Relaxed structures: Ga4Al3N3P4

One point defect at a time was put into Ga4Al3N3P4: N vacancy (next to 1 Al and 3 Ga); Al vacancy (next to 1 N). The perfect cell has 42 atoms. Its lattice was held, and the atoms relaxed.

Ga4Al3N3P4 (Cm), relaxed in r2SCAN:
{"group": "Cm", "cell": {"a": 6.14, "b": 3.545, "c": 20.581, "beta": 95.71}, "sites": [["Al", "2a", 0.222, 0.5, 0.1659], ["Al", "2a", 0.3547, 0.5, 0.5642], ["Al", "2a", 0.4277, 0, 0.2832], ["Ga", "2a", 0.0016, 0, 0.0049], ["Ga", "2a", 0.0615, 0.5, 0.6846], ["Ga", "2a", 0.1483, 0, 0.445], ["Ga", "2a", 0.2818, 0, 0.8451], ["N", "2a", 0.0296, 0.5, 0.5889], ["N", "2a", 0.3243, 0.5, 0.4728], ["N", "2a", 0.3969, 0, 0.1905], ["P", "2a", 0.1103, 0, 0.3308], ["P", "2a", 0.1837, 0.5, 0.0511], ["P", "2a", 0.2439, 0, 0.7317], ["P", "2a", 0.4638, 0.5, 0.8913]]}

Ga4Al3N3P4 (Cm), relaxed in PBEsol:
{"group": "Cm", "cell": {"a": 6.126, "b": 3.537, "c": 20.587, "beta": 95.69}, "sites": [["Al", "2a", 0.0723, 0.5, 0.717], ["Al", "2a", 0.1453, 0, 0.4356], ["Al", "2a", 0.2779, 0, 0.8337], ["Ga", "2a", 0.2183, 0.5, 0.1551], ["Ga", "2a", 0.3516, 0.5, 0.5547], ["Ga", "2a", 0.4387, 0, 0.3157], ["Ga", "2a", 0.4984, 0.5, 0.9952], ["N", "2a", 0.1032, 0.5, 0.8099], ["N", "2a", 0.1758, 0, 0.5273], ["N", "2a", 0.4706, 0, 0.4114], ["P", "2a", 0.0361, 0, 0.1086], ["P", "2a", 0.2562, 0.5, 0.2683], ["P", "2a", 0.3162, 0, 0.9486], ["P", "2a", 0.3896, 0.5, 0.6688]]}

A neutral N vacancy (next to 1 Al and 3 Ga) in Ga4Al3N3P4 (Cm), 42-atom cell, spin-polarized, relaxed in r2SCAN:
41
Lattice="0 6.1404 0 5.3177 3.0702 0 -1.7726 -1.0234 -20.4785" pbc="T T T"
Ga 0.003 2.048 -20.374
Ga 3.549 2.049 -20.376
Ga 1.775 5.119 -20.374
P 0.001 0.001 -19.419
P 1.776 3.071 -19.421
P 3.548 6.143 -19.421
Al -0.009 -0.005 -17.061
Al 1.76 3.066 -17.062
Al 3.535 6.132 -17.062
N 1.75 1.011 -16.559
N -0.006 4.081 -16.548
N 3.531 4.095 -16.548
Al 1.733 1.001 -14.66
Al 0.016 4.045 -14.645
Al 3.511 4.132 -14.645
P 3.541 2.045 -13.738
P -0.02 2.017 -13.624
P 1.737 5.115 -13.624
Ga 3.036 1.753 -11.526
Ga -0.066 2.102 -11.229
Ga 1.788 5.032 -11.229
N 1.785 3.032 -10.799
N 3.518 6.171 -10.799
Al 0.195 0.113 -9.14
Al 1.823 3.094 -8.923
Al 3.591 6.172 -8.923
N 0.042 4.078 -8.458
N 3.553 4.138 -8.458
N 1.864 1.076 -8.417
Ga 1.805 1.042 -6.465
Ga 0.032 4.128 -6.508
Ga 3.591 4.104 -6.508
P 0.027 2.077 -5.516
P 3.583 2.069 -5.505
P 1.812 5.126 -5.516
Ga 0.015 2.057 -3.19
Ga 3.565 2.058 -3.182
Ga 1.789 5.125 -3.19
P 0.019 0.011 -2.229
P 1.787 3.079 -2.229
P 3.56 6.149 -2.229

A neutral N vacancy (next to 1 Al and 3 Ga) in Ga4Al3N3P4 (Cm), 42-atom cell, spin-polarized, relaxed in PBEsol:
41
Lattice="0 6.1256 0 5.3049 3.0628 0 -1.7683 -1.0209 -20.4857" pbc="T T T"
Ga 0.004 2.044 -20.382
Ga 3.543 2.045 -20.387
Ga 1.772 5.107 -20.382
P 0.002 0.001 -19.419
P 1.774 3.064 -19.422
P 3.54 6.13 -19.422
Al -0.008 -0.004 -17.056
Al 1.76 3.059 -17.059
Al 3.529 6.121 -17.059
N 1.75 1.011 -16.574
N -0.002 4.072 -16.563
N 3.525 4.088 -16.563
Al 1.732 1 -14.667
Al 0.025 4.031 -14.656
Al 3.503 4.132 -14.656
P 3.542 2.045 -13.744
P -0.017 2.01 -13.613
P 1.733 5.106 -13.613
Ga 3.038 1.754 -11.529
Ga -0.062 2.091 -11.226
Ga 1.78 5.026 -11.226
N 1.773 3.027 -10.806
N 3.508 6.147 -10.806
Al 0.168 0.097 -9.133
Al 1.814 3.084 -8.924
Al 3.578 6.155 -8.924
N 0.036 4.084 -8.469
N 3.555 4.115 -8.469
N 1.853 1.07 -8.426
Ga 1.798 1.038 -6.475
Ga 0.028 4.121 -6.519
Ga 3.583 4.089 -6.519
P 0.025 2.074 -5.519
P 3.571 2.062 -5.502
P 1.808 5.11 -5.519
Ga 0.014 2.053 -3.199
Ga 3.555 2.053 -3.185
Ga 1.785 5.112 -3.199
P 0.02 0.011 -2.228
P 1.781 3.072 -2.225
P 3.551 6.132 -2.225

A neutral Al vacancy (next to 1 N) in Ga4Al3N3P4 (Cm), 42-atom cell, spin-polarized, relaxed in r2SCAN:
41
Lattice="0 6.1404 0 5.3177 3.0702 0 -1.7726 -1.0234 -20.4785" pbc="T T T"
Ga 0.013 2.039 -20.361
Ga 3.532 2.039 -20.362
Ga 1.773 5.132 -20.361
P -0.018 -0.01 -19.392
P 1.773 3.09 -19.392
P 3.562 6.131 -19.392
Al 0.098 0.057 -16.983
Al 1.771 2.956 -16.984
Al 3.445 6.197 -16.984
N 1.772 1.023 -16.77
N 0 4.09 -16.507
N 3.542 4.096 -16.507
Al 0.004 4.088 -14.628
Al 3.543 4.1 -14.628
P 0.302 1.858 -13.742
P 3.262 1.883 -13.742
P 1.76 5.473 -13.742
Ga 0.005 2.041 -11.419
Ga 3.543 2.045 -11.419
Ga 1.77 5.124 -11.419
N -0.018 -0.01 -10.811
N 1.773 3.091 -10.815
N 3.563 6.13 -10.815
Al -0.008 -0.005 -8.954
Al 1.772 3.081 -8.957
Al 3.554 6.135 -8.957
N 1.772 1.023 -8.438
N 0.002 4.093 -8.422
N 3.545 4.095 -8.422
Ga 1.771 1.022 -6.492
Ga 0.002 4.092 -6.479
Ga 3.545 4.097 -6.479
P 0.003 2.045 -5.493
P 3.543 2.046 -5.504
P 1.772 5.12 -5.493
Ga 0.001 2.046 -3.169
Ga 3.544 2.046 -3.186
Ga 1.772 5.118 -3.169
P -0.006 -0.004 -2.219
P 1.777 3.068 -2.219
P 3.545 6.146 -2.219

A neutral Al vacancy (next to 1 N) in Ga4Al3N3P4 (Cm), 42-atom cell, spin-polarized, relaxed in PBEsol:
41
Lattice="0 6.1256 0 5.3049 3.0628 0 -1.7683 -1.0209 -20.4857" pbc="T T T"
Ga 0.014 2.034 -20.359
Ga 3.522 2.034 -20.359
Ga 1.769 5.121 -20.359
P -0.017 -0.01 -19.371
P 1.769 3.083 -19.37
P 3.555 6.116 -19.37
Al 0.088 0.051 -16.95
Al 1.768 2.961 -16.95
Al 3.448 6.177 -16.95
N 1.768 1.021 -16.755
N 0 4.083 -16.501
N 3.536 4.084 -16.501
Al 0.001 4.082 -14.607
Al 3.536 4.085 -14.607
P 0.344 1.84 -13.768
P 3.198 1.846 -13.768
P 1.766 5.503 -13.768
Ga 0.005 2.038 -11.445
Ga 3.532 2.039 -11.444
Ga 1.768 5.111 -11.445
N -0.021 -0.012 -10.839
N 1.768 3.086 -10.84
N 3.557 6.114 -10.84
Al -0.009 -0.005 -8.974
Al 1.768 3.074 -8.975
Al 3.546 6.119 -8.975
N 1.767 1.02 -8.46
N 0.001 4.083 -8.441
N 3.537 4.085 -8.441
Ga 1.765 1.019 -6.513
Ga 0.003 4.082 -6.497
Ga 3.536 4.087 -6.497
P 0.003 2.04 -5.496
P 3.533 2.04 -5.509
P 1.768 5.108 -5.496
Ga 0.001 2.041 -3.173
Ga 3.535 2.041 -3.194
Ga 1.768 5.106 -3.173
P -0.008 -0.005 -2.208
P 1.774 3.06 -2.208
P 3.537 6.132 -2.208
